Relaxed structures: IrAl5

Biaxial strain was applied to IrAl5 in the (010) plane. Positive strain is tensile. The atoms and the rest of the lattice relaxed, so that the only stress is the imposed one.

IrAl5 (Pmmm), relaxed in HISS:
{"group": "Pmmm", "cell": {"a": 2.833, "b": 3.791, "c": 8.32}, "sites": [["Al", "1a", 0, 0, 0], ["Al", "2q", 0, 0, 0.3478], ["Al", "2t", 0.5, 0.5, 0.1775], ["Ir", "1h", 0.5, 0.5, 0.5]]}

IrAl5 (Pmmm), +0.8% biaxial strain in the (010) plane, relaxed in r2SCAN:
{"group": "Pmmm", "cell": {"a": 2.884, "b": 3.765, "c": 8.307}, "sites": [["Al", "1a", 0, 0, 0], ["Al", "2q", 0, 0, 0.3449], ["Al", "2t", 0.5, 0.5, 0.1739], ["Ir", "1h", 0.5, 0.5, 0.5]]}

IrAl5 (Pmmm), +0.8% biaxial strain in the (010) plane, relaxed in PBEsol:
{"group": "Pmmm", "cell": {"a": 2.882, "b": 3.768, "c": 8.333}, "sites": [["Al", "1a", 0, 0, 0], ["Al", "2q", 0, 0, 0.3457], ["Al", "2t", 0.5, 0.5, 0.1747], ["Ir", "1h", 0.5, 0.5, 0.5]]}

IrAl5 (Pmmm), +0.8% biaxial strain in the (010) plane, relaxed in HSE06:
{"group": "Pmmm", "cell": {"a": 2.865, "b": 3.765, "c": 8.439}, "sites": [["Al", "1a", 0, 0, 0], ["Al", "2q", 0, 0, 0.3485], ["Al", "2t", 0.5, 0.5, 0.1779], ["Ir", "1h", 0.5, 0.5, 0.5]]}

IrAl5 (Pmmm), +0.8% biaxial strain in the (010) plane, relaxed in HISS:
{"group": "Pmmm", "cell": {"a": 2.855, "b": 3.762, "c": 8.386}, "sites": [["Al", "1a", 0, 0, 0], ["Al", "2q", 0, 0, 0.3484], ["Al", "2t", 0.5, 0.5, 0.1778], ["Ir", "1h", 0.5, 0.5, 0.5]]}

IrAl5 (Pmmm), +1.6% biaxial strain in the (010) plane, relaxed in r2SCAN:
{"group": "Pmmm", "cell": {"a": 2.907, "b": 3.737, "c": 8.373}, "sites": [["Al", "1a", 0, 0, 0], ["Al", "2q", 0, 0, 0.3455], ["Al", "2t", 0.5, 0.5, 0.1742], ["Ir", "1h", 0.5, 0.5, 0.5]]}

IrAl5 (Pmmm), +1.6% biaxial strain in the (010) plane, relaxed in PBEsol:
{"group": "Pmmm", "cell": {"a": 2.905, "b": 3.74, "c": 8.399}, "sites": [["Al", "1a", 0, 0, 0], ["Al", "2q", 0, 0, 0.3463], ["Al", "2t", 0.5, 0.5, 0.1751], ["Ir", "1h", 0.5, 0.5, 0.5]]}

IrAl5 (Pmmm), +1.6% biaxial strain in the (010) plane, relaxed in HSE06:
{"group": "Pmmm", "cell": {"a": 2.888, "b": 3.748, "c": 8.506}, "sites": [["Al", "1a", 0, 0, 0], ["Al", "2q", 0, 0, 0.3492], ["Al", "2t", 0.5, 0.5, 0.1783], ["Ir", "1h", 0.5, 0.5, 0.5]]}

IrAl5 (Pmmm), +1.6% biaxial strain in the (010) plane, relaxed in HISS:
{"group": "Pmmm", "cell": {"a": 2.878, "b": 3.74, "c": 8.452}, "sites": [["Al", "1a", 0, 0, 0], ["Al", "2q", 0, 0, 0.3491], ["Al", "2t", 0.5, 0.5, 0.1782], ["Ir", "1h", 0.5, 0.5, 0.5]]}

IrAl5 (Pmmm), +2.4% biaxial strain in the (010) plane, relaxed in r2SCAN:
{"group": "Pmmm", "cell": {"a": 2.93, "b": 3.709, "c": 8.439}, "sites": [["Al", "1a", 0, 0, 0], ["Al", "2q", 0, 0, 0.346], ["Al", "2t", 0.5, 0.5, 0.1744], ["Ir", "1h", 0.5, 0.5, 0.5]]}

IrAl5 (Pmmm), +2.4% biaxial strain in the (010) plane, relaxed in PBEsol:
{"group": "Pmmm", "cell": {"a": 2.927, "b": 3.714, "c": 8.466}, "sites": [["Al", "1a", 0, 0, 0], ["Al", "2q", 0, 0, 0.3469], ["Al", "2t", 0.5, 0.5, 0.1753], ["Ir", "1h", 0.5, 0.5, 0.5]]}

IrAl5 (Pmmm), +2.4% biaxial strain in the (010) plane, relaxed in HSE06:
{"group": "Pmmm", "cell": {"a": 2.911, "b": 3.723, "c": 8.573}, "sites": [["Al", "1a", 0, 0, 0], ["Al", "2q", 0, 0, 0.3499], ["Al", "2t", 0.5, 0.5, 0.1788], ["Ir", "1h", 0.5, 0.5, 0.5]]}

IrAl5 (Pmmm), +2.4% biaxial strain in the (010) plane, relaxed in HISS:
{"group": "Pmmm", "cell": {"a": 2.901, "b": 3.717, "c": 8.519}, "sites": [["Al", "1a", 0, 0, 0], ["Al", "2q", 0, 0, 0.3498], ["Al", "2t", 0.5, 0.5, 0.1787], ["Ir", "1h", 0.5, 0.5, 0.5]]}

IrAl5 (Pmmm), +2.4% biaxial strain in the (010) plane, other dimensions held, relaxed in r2SCAN:
{"group": "Pmmm", "cell": {"a": 2.93, "b": 3.791, "c": 8.439}, "sites": [["Al", "1a", 0, 0, 0], ["Al", "2q", 0, 0, 0.3465], ["Al", "2t", 0.5, 0.5, 0.1754], ["Ir", "1h", 0.5, 0.5, 0.5]]}

IrAl5 (Pmmm), +2.4% biaxial strain in the (010) plane, other dimensions held, relaxed in PBEsol:
{"group": "Pmmm", "cell": {"a": 2.927, "b": 3.795, "c": 8.466}, "sites": [["Al", "1a", 0, 0, 0], ["Al", "2q", 0, 0, 0.3473], ["Al", "2t", 0.5, 0.5, 0.1763], ["Ir", "1h", 0.5, 0.5, 0.5]]}

IrAl5 (Pmmm), +2.4% biaxial strain in the (010) plane, other dimensions held, relaxed in HSE06:
{"group": "Pmmm", "cell": {"a": 2.911, "b": 3.794, "c": 8.573}, "sites": [["Al", "1a", 0, 0, 0], ["Al", "2q", 0, 0, 0.3502], ["Al", "2t", 0.5, 0.5, 0.1796], ["Ir", "1h", 0.5, 0.5, 0.5]]}

IrAl5 (Pmmm), +2.4% biaxial strain in the (010) plane, other dimensions held, relaxed in HISS:
{"group": "Pmmm", "cell": {"a": 2.901, "b": 3.792, "c": 8.519}, "sites": [["Al", "1a", 0, 0, 0], ["Al", "2q", 0, 0, 0.3501], ["Al", "2t", 0.5, 0.5, 0.1795], ["Ir", "1h", 0.5, 0.5, 0.5]]}
